Relaxed structures: CaAl2

In CaAl2, every Al atom was replaced by Pd or Pt. Each began in the structure of CaAl2, and the atoms and the lattice relaxed within its symmetry.

CaAl2 (Fd-3m), relaxed in SCAN (VASP):
{"group": "Fd-3m", "origin": 2, "cell": {"a": 7.977}, "sites": [["Al", "16d", 0, 0, 0.5], ["Ca", "8a", 0.125, 0.125, 0.125]]}

CaPd2 (Fd-3m), relaxed in SCAN (VASP):
{"group": "Fd-3m", "origin": 2, "cell": {"a": 7.635}, "sites": [["Ca", "8a", 0.125, 0.125, 0.125], ["Pd", "16d", 0, 0, 0.5]]}

CaPt2 (Fd-3m), relaxed in SCAN (VASP):
{"group": "Fd-3m", "origin": 2, "cell": {"a": 7.553}, "sites": [["Ca", "8a", 0.125, 0.125, 0.125], ["Pt", "16d", 0, 0, 0.5]]}

CaPd2 (Fd-3m), held on the lattice of CaAl2, relaxed in r2SCAN (VASP):
{"group": "Fd-3m", "origin": 2, "cell": {"a": 7.986}, "sites": [["Ca", "8a", 0.125, 0.125, 0.125], ["Pd", "16d", 0, 0, 0.5]]}

CaPd2 (Fd-3m), held on the lattice of CaAl2, relaxed in SCAN (VASP):
{"group": "Fd-3m", "origin": 2, "cell": {"a": 7.977}, "sites": [["Ca", "8a", 0.125, 0.125, 0.125], ["Pd", "16d", 0, 0, 0.5]]}

CaPd2 (Fd-3m), held on the lattice of CaAl2, relaxed in PBE (CP2K):
{"group": "Fd-3m", "origin": 2, "cell": {"a": 8.013}, "sites": [["Ca", "8a", 0.125, 0.125, 0.125], ["Pd", "16d", 0, 0, 0.5]]}
